Ag2PtH4 (I4/mmm)

This crystal was modelled from Na2PtH4 (I4/mmm) by replacing Na by Ag.

How was it computed?
Structure relaxed by PBEsol in the program VASP.

Computing times, on virtual CPUs of a shared server
Method | k-points | One run
PBEsol (VASP) | 10×10×10 | 3.1 min on 1 CPU
One run is the wall time to compute the 7-atom cell from scratch, at fixed geometry with those k-points, plus any analysis of its bands, orbitals and charges, which differs between methods.

A machine-learned potential finds that this structure, once disturbed, distorts and gains at least 44 meV per atom. The density of states is a broadened average over interpolated bands, and can be 20% or more from the value at the Fermi level itself.

Where are the atoms?
data_Ag2PtH4
_symmetry_space_group_name_H-M 'I4/mmm'
_symmetry_Int_Tables_number 139
_cell_length_a 5.095
_cell_length_b 5.095
_cell_length_c 5.642
_cell_angle_alpha 90
_cell_angle_beta 90
_cell_angle_gamma 90
loop_
_atom_site_label
_atom_site_fract_x
_atom_site_fract_y
_atom_site_fract_z
H1 0.2327 0.2327 0
Ag1 0 0.5 0.25
Pt1 0 0 0

What does the calculation predict?
Formation energy (eV/atom): PBEsol gives 0.088
Volume per atom (Å³): PBEsol gives 10.46
Density of states within 0.4 eV of E_F (states/eV per atom): PBEsol gives 0.05

It has no band gap in PBEsol. The machine-learned potential MACE-MPA-0 has no result, as it relaxes the crystal to another structure.

What is known of its stability?
In PBEsol it is unstable against its elements.